Relaxed structures: BaSrRu2O6

In BaSrRu2O6, every Ba atom was replaced by Ca or Pb. Each began in the structure of BaSrRu2O6, and the atoms and the lattice relaxed within its symmetry.

CaSrRu2O6 (Imm2), spin-polarized, relaxed in PBE (VASP):
{"group": "Imm2", "cell": {"a": 5.542, "b": 7.8, "c": 5.602}, "sites": [["Ca", "2a", 0, 0, 0.0174], ["O", "2a", 0, 0, 0.5967], ["O", "2b", 0, 0.5, 0.4271], ["O", "8e", 0.2411, 0.2024, 0.2407], ["Ru", "4d", 0, 0.25, 0.5008], ["Sr", "2b", 0, 0.5, 0.9942]]}

PbSrRu2O6 (Imm2), held on the lattice of BaSrRu2O6, spin-polarized, relaxed in PBE (VASP):
{"group": "Imm2", "cell": {"a": 5.663, "b": 7.997, "c": 5.704}, "sites": [["O", "2a", 0, 0, 0.5652], ["O", "2b", 0, 0.5, 0.4347], ["O", "8e", 0.2481, 0.2118, 0.2479], ["Pb", "2a", 0, 0, 0.0129], ["Ru", "4d", 0, 0.2503, 0.5002], ["Sr", "2b", 0, 0.5, 0.9952]]}
